Relaxed structures: HfNb2N3

A uniaxial stress strained HfNb2N3 along [001]. Positive strain is tensile. The atoms and the rest of the lattice relaxed, so that the only stress is the imposed one.

HfNb2N3 (I4/mmm), -2% uniaxial strain along [001], relaxed in PBEsol (VASP):
{"group": "I4/mmm", "cell": {"a": 3.131, "c": 13.074}, "sites": [["Hf", "2b", 0, 0, 0.5], ["N", "2a", 0, 0, 0], ["N", "4e", 0, 0, 0.3367], ["Nb", "4e", 0, 0, 0.1735]]}

HfNb2N3 (I4/mmm), -1% uniaxial strain along [001], relaxed in PBEsol (VASP):
{"group": "I4/mmm", "cell": {"a": 3.126, "c": 13.208}, "sites": [["Hf", "2b", 0, 0, 0.5], ["N", "2a", 0, 0, 0], ["N", "4e", 0, 0, 0.3372], ["Nb", "4e", 0, 0, 0.1744]]}

HfNb2N3 (I4/mmm), +1% uniaxial strain along [001], relaxed in PBEsol (VASP):
{"group": "I4/mmm", "cell": {"a": 3.117, "c": 13.475}, "sites": [["Hf", "2b", 0, 0, 0.5], ["N", "2a", 0, 0, 0], ["N", "4e", 0, 0, 0.3384], ["Nb", "4e", 0, 0, 0.1764]]}

HfNb2N3 (I4/mmm), +2% uniaxial strain along [001], relaxed in PBEsol (VASP):
{"group": "I4/mmm", "cell": {"a": 3.113, "c": 13.608}, "sites": [["Hf", "2b", 0, 0, 0.5], ["N", "2a", 0, 0, 0], ["N", "4e", 0, 0, 0.3391], ["Nb", "4e", 0, 0, 0.1776]]}

HfNb2N3 (I4/mmm), +2% uniaxial strain along [001], other dimensions held, relaxed in PBEsol (VASP):
{"group": "I4/mmm", "cell": {"a": 3.121, "c": 13.608}, "sites": [["Hf", "2b", 0, 0, 0.5], ["N", "2a", 0, 0, 0], ["N", "4e", 0, 0, 0.3392], ["Nb", "4e", 0, 0, 0.1777]]}
